Relaxed structures: SrMgZn2Ga

In SrMgZn2Ga, every Mg atom was replaced by Al, Ag or In. Each began in the structure of SrMgZn2Ga, and the atoms and the lattice relaxed within its symmetry.

SrMgZn2Ga (Imm2), relaxed in PBEsol (our DFT code):
{"group": "Imm2", "cell": {"a": 4.221, "b": 4.432, "c": 11.397}, "sites": [["Ga", "2a", 0, 0, 0.6123], ["Mg", "2b", 0, 0.5, 0.7476], ["Sr", "2a", 0, 0, 0.9994], ["Zn", "2a", 0, 0, 0.3911], ["Zn", "2b", 0, 0.5, 0.2537]]}

SrMgZn2Ga (Imm2), relaxed in SOGGA11 (VASP):
{"group": "Imm2", "cell": {"a": 4.526, "b": 4.597, "c": 11.613}, "sites": [["Ga", "2a", 0, 0, 0.6163], ["Mg", "2b", 0, 0.5, 0.7483], ["Sr", "2a", 0, 0, 0.0018], ["Zn", "2a", 0, 0, 0.3879], ["Zn", "2b", 0, 0.5, 0.2497]]}

SrMgZn2Ga (Imm2), relaxed in WC (GPAW):
{"group": "Imm2", "cell": {"a": 4.222, "b": 4.434, "c": 11.457}, "sites": [["Ga", "2a", 0, 0, 0.6119], ["Mg", "2b", 0, 0.5, 0.7479], ["Sr", "2a", 0, 0, 0.9991], ["Zn", "2a", 0, 0, 0.3906], ["Zn", "2b", 0, 0.5, 0.2545]]}

SrMgZn2Ga (Imm2), relaxed in r2SCAN+SOC (our DFT code):
{"group": "Imm2", "cell": {"a": 4.38, "b": 4.455, "c": 11.21}, "sites": [["Ga", "2a", 0, 0, 0.6148], ["Mg", "2b", 0, 0.5, 0.7493], ["Sr", "2a", 0, 0, 0.0012], ["Zn", "2a", 0, 0, 0.389], ["Zn", "2b", 0, 0.5, 0.2498]]}

SrAlZn2Ga (Imm2), relaxed in PBEsol (our DFT code):
{"group": "Imm2", "cell": {"a": 4.224, "b": 4.236, "c": 11.041}, "sites": [["Al", "2b", 0, 0.5, 0.7482], ["Ga", "2a", 0, 0, 0.3859], ["Sr", "2a", 0, 0, 0.9988], ["Zn", "2a", 0, 0, 0.6143], ["Zn", "2b", 0, 0.5, 0.2487]]}

SrAlZn2Ga (Imm2), relaxed in SOGGA11 (VASP):
{"group": "Imm2", "cell": {"a": 4.401, "b": 4.435, "c": 11.428}, "sites": [["Al", "2b", 0, 0.5, 0.7495], ["Ga", "2a", 0, 0, 0.3825], ["Sr", "2a", 0, 0, 0.999], ["Zn", "2a", 0, 0, 0.616], ["Zn", "2b", 0, 0.5, 0.249]]}

SrAlZn2Ga (Imm2), relaxed in WC (GPAW):
{"group": "Imm2", "cell": {"a": 4.238, "b": 4.247, "c": 11.081}, "sites": [["Al", "2b", 0, 0.5, 0.7475], ["Ga", "2a", 0, 0, 0.3864], ["Sr", "2a", 0, 0, 0.9988], ["Zn", "2a", 0, 0, 0.615], ["Zn", "2b", 0, 0.5, 0.2482]]}

SrAlZn2Ga (Imm2), relaxed in r2SCAN+SOC (our DFT code):
{"group": "Imm2", "cell": {"a": 4.258, "b": 4.276, "c": 11.113}, "sites": [["Al", "2b", 0, 0.5, 0.7486], ["Ga", "2a", 0, 0, 0.3847], ["Sr", "2a", 0, 0, 0.999], ["Zn", "2a", 0, 0, 0.6149], ["Zn", "2b", 0, 0.5, 0.2488]]}

SrAgZn2Ga (Imm2), relaxed in PBEsol (our DFT code):
{"group": "Imm2", "cell": {"a": 4.471, "b": 4.507, "c": 10.144}, "sites": [["Ag", "2b", 0, 0.5, 0.7486], ["Ga", "2a", 0, 0, 0.6247], ["Sr", "2a", 0, 0, 0.0013], ["Zn", "2a", 0, 0, 0.3781], ["Zn", "2b", 0, 0.5, 0.2513]]}

SrAgZn2Ga (Imm2), relaxed in SOGGA11 (VASP):
{"group": "Imm2", "cell": {"a": 4.644, "b": 4.683, "c": 10.674}, "sites": [["Ag", "2b", 0, 0.5, 0.7475], ["Ga", "2a", 0, 0, 0.6266], ["Sr", "2a", 0, 0, 0.0013], ["Zn", "2a", 0, 0, 0.3787], ["Zn", "2b", 0, 0.5, 0.2499]]}

SrAgZn2Ga (Imm2), relaxed in WC (GPAW):
{"group": "Imm2", "cell": {"a": 4.482, "b": 4.508, "c": 10.183}, "sites": [["Ag", "2b", 0, 0.5, 0.7488], ["Ga", "2a", 0, 0, 0.6245], ["Sr", "2a", 0, 0, 0.0013], ["Zn", "2a", 0, 0, 0.3775], ["Zn", "2b", 0, 0.5, 0.252]]}

SrAgZn2Ga (Imm2), relaxed in r2SCAN+SOC (our DFT code):
{"group": "Imm2", "cell": {"a": 4.526, "b": 4.578, "c": 10.131}, "sites": [["Ag", "2b", 0, 0.5, 0.7482], ["Ga", "2a", 0, 0, 0.6262], ["Sr", "2a", 0, 0, 0.0015], ["Zn", "2a", 0, 0, 0.3773], ["Zn", "2b", 0, 0.5, 0.2509]]}

SrInZn2Ga (Imm2), relaxed in SOGGA11 (VASP):
{"group": "Imm2", "cell": {"a": 4.538, "b": 4.545, "c": 11.677}, "sites": [["Ga", "2a", 0, 0, 0.3889], ["In", "2b", 0, 0.5, 0.748], ["Sr", "2a", 0, 0, 0.9982], ["Zn", "2a", 0, 0, 0.6116], ["Zn", "2b", 0, 0.5, 0.2492]]}

SrInZn2Ga (Imm2), relaxed in WC (GPAW):
{"group": "Imm2", "cell": {"a": 4.355, "b": 4.356, "c": 11.265}, "sites": [["Ga", "2a", 0, 0, 0.3906], ["In", "2b", 0, 0.5, 0.7472], ["Sr", "2a", 0, 0, 0.9988], ["Zn", "2a", 0, 0, 0.611], ["Zn", "2b", 0, 0.5, 0.2483]]}

SrInZn2Ga (Imm2), relaxed in r2SCAN+SOC (our DFT code):
{"group": "Imm2", "cell": {"a": 4.391, "b": 4.391, "c": 11.323}, "sites": [["Ga", "2a", 0, 0, 0.3898], ["In", "2b", 0, 0.5, 0.7473], ["Sr", "2a", 0, 0, 0.9987], ["Zn", "2a", 0, 0, 0.6105], ["Zn", "2b", 0, 0.5, 0.2495]]}

SrAgZn2Ga (Imm2), held on the lattice of SrMgZn2Ga, relaxed in r2SCAN (our DFT code):
{"group": "Imm2", "cell": {"a": 4.38, "b": 4.456, "c": 11.211}, "sites": [["Ag", "2b", 0, 0.5, 0.7488], ["Ga", "2a", 0, 0, 0.6217], ["Sr", "2a", 0, 0, 0.0007], ["Zn", "2a", 0, 0, 0.3818], ["Zn", "2b", 0, 0.5, 0.2511]]}

SrAgZn2Ga (Imm2), held on the lattice of SrMgZn2Ga, relaxed in PBEsol (our DFT code):
{"group": "Imm2", "cell": {"a": 4.221, "b": 4.432, "c": 11.397}, "sites": [["Ag", "2b", 0, 0.5, 0.7463], ["Ga", "2a", 0, 0, 0.6187], ["Sr", "2a", 0, 0, 0.0002], ["Zn", "2a", 0, 0, 0.3843], ["Zn", "2b", 0, 0.5, 0.2547]]}

SrAgZn2Ga (Imm2), held on the lattice of SrMgZn2Ga, relaxed in SOGGA11 (VASP):
{"group": "Imm2", "cell": {"a": 4.526, "b": 4.596, "c": 11.613}, "sites": [["Ag", "2b", 0, 0.5, 0.7477], ["Ga", "2a", 0, 0, 0.6238], ["Sr", "2a", 0, 0, 0.0014], ["Zn", "2a", 0, 0, 0.3802], ["Zn", "2b", 0, 0.5, 0.251]]}

SrAgZn2Ga (Imm2), held on the lattice of SrMgZn2Ga, relaxed in WC (GPAW):
{"group": "Imm2", "cell": {"a": 4.222, "b": 4.434, "c": 11.457}, "sites": [["Ag", "2b", 0, 0.5, 0.7462], ["Ga", "2a", 0, 0, 0.6188], ["Sr", "2a", 0, 0, 0.9999], ["Zn", "2a", 0, 0, 0.3838], ["Zn", "2b", 0, 0.5, 0.2554]]}

SrAgZn2Ga (Imm2), held on the lattice of SrMgZn2Ga, relaxed in r2SCAN+SOC (our DFT code):
{"group": "Imm2", "cell": {"a": 4.38, "b": 4.455, "c": 11.21}, "sites": [["Ag", "2b", 0, 0.5, 0.7488], ["Ga", "2a", 0, 0, 0.6217], ["Sr", "2a", 0, 0, 0.0007], ["Zn", "2a", 0, 0, 0.3817], ["Zn", "2b", 0, 0.5, 0.2512]]}
